Relaxed structures: Nb6AsP5

One point defect at a time was put into Nb6AsP5: P vacancy (site 2 of 3); As-on-P antisite (site 2 of 3); Nb vacancy (site 1 of 4). The perfect cell has 36 atoms. Its lattice was held, and the atoms relaxed.

A neutral P vacancy (site 2 of 3) in Nb6AsP5 (C2), 36-atom cell, relaxed in PBE:
35
Lattice="0.018 -5.7403 -7.1449 0.018 5.7403 -7.1449 7.1468 -5.7403 -0.018" pbc="T T T"
Nb 3.641 -2.892 -13.157
P 4.811 -4.784 -11.934
Nb 0.044 0.058 -11.903
As 3.571 -1.921 -10.762
Nb 1.22 -2.907 -10.698
Nb 5.973 -2.894 -10.724
Nb 4.76 -5.723 -9.521
P 2.383 -4.785 -9.521
P 7.165 -4.776 -9.533
Nb 2.379 0.03 -9.518
P 1.206 -1.93 -8.355
Nb 5.969 -8.619 -8.314
Nb 3.595 -2.882 -8.315
P 5.988 -1.924 -8.345
Nb 1.198 2.861 -8.294
Nb 2.414 -5.736 -7.166
P 4.779 -4.797 -7.15
Nb 4.786 -0.004 -7.159
P 0.048 -4.832 -7.116
Nb 0.02 -0.011 -7.143
P 2.387 0.956 -7.14
P 5.976 -7.669 -5.957
Nb 1.215 -2.877 -5.995
Nb 5.957 -2.887 -6.026
P 3.601 -1.93 -5.953
Nb 4.805 -5.71 -4.788
P 2.386 -4.822 -4.805
Nb 2.422 0.027 -4.786
P 0.036 0.974 -4.784
Nb 3.586 -2.893 -3.578
As 1.199 -1.919 -3.565
As 5.983 -1.912 -3.613
Nb 7.119 -5.706 -2.377
P 4.754 -4.789 -2.387
P 3.55 -1.921 -1.197

A neutral As-on-P antisite (site 2 of 3) in Nb6AsP5 (C2), 36-atom cell, relaxed in PBE:
36
Lattice="0.018 -5.7403 -7.1449 0.018 5.7403 -7.1449 7.1468 -5.7403 -0.018" pbc="T T T"
Nb 3.656 -2.894 -13.156
P 4.805 -4.792 -11.925
Nb 0.04 0.059 -11.904
Nb 1.212 -2.911 -10.674
Nb 5.982 -2.894 -10.732
As 3.596 -1.924 -10.731
Nb 4.76 -5.713 -9.523
P 2.396 -4.795 -9.529
P 7.152 -4.792 -9.532
Nb 2.377 0.027 -9.521
P 5.973 -1.933 -8.36
Nb 5.972 -8.62 -8.31
Nb 3.588 -2.881 -8.305
P 1.207 -1.918 -8.34
Nb 1.211 2.844 -8.339
Nb 2.419 -5.722 -7.169
P 4.786 -4.806 -7.162
Nb 4.787 -0.009 -7.158
P 2.407 0.943 -7.158
P 0.021 -4.797 -7.141
Nb 0.022 -0.002 -7.141
P 5.989 -7.659 -5.955
Nb 1.213 -2.878 -5.997
Nb 5.935 -2.896 -6.006
P 3.586 -1.919 -5.953
As 1.213 3.809 -5.94
Nb 4.801 -5.714 -4.791
P 2.406 -4.785 -4.78
Nb 2.42 0.034 -4.791
P 0.02 0.955 -4.764
Nb 3.581 -2.896 -3.583
As 1.198 -1.908 -3.587
As 5.963 -1.915 -3.588
Nb 7.122 -5.713 -2.377
P 4.755 -4.791 -2.387
P 3.57 -1.923 -1.215

A neutral Nb vacancy (site 1 of 4) in Nb6AsP5 (C2), 36-atom cell, relaxed in PBE:
{"group": "C2", "cell": {"a": 14.29, "b": 11.481, "c": 10.08, "beta": 134.85}, "sites": [["As", "2b", 0, 0.5014, 0.5], ["As", "4c", 0.165, 0.0003, 0.8332], ["Nb", "2b", 0, 0.9137, 0.5], ["Nb", "4c", 0.0032, 0.9158, 0.1646], ["Nb", "4c", 0.0035, 0.1704, 0.3397], ["Nb", "4c", 0.1632, 0.6694, 0.9958], ["Nb", "4c", 0.1667, 0.6661, 0.3332], ["Nb", "4c", 0.1679, 0.4126, 0.1707], ["Nb", "4c", 0.1679, 0.4139, 0.8332], ["Nb", "4c", 0.1704, 0.6701, 0.6714], ["Nb", "4c", 0.1712, 0.4153, 0.5036], ["P", "2a", 0, 0.7481, 0], ["P", "4c", 0.0003, 0.4971, 0.8347], ["P", "4c", 0.0017, 0.7505, 0.3343], ["P", "4c", 0.1636, 0.2475, 0.9947], ["P", "4c", 0.1646, 0.9993, 0.4981], ["P", "4c", 0.1651, 0.2464, 0.3335], ["P", "4c", 0.1696, 0.0036, 0.1681], ["P", "4c", 0.1696, 0.2507, 0.6699]]}
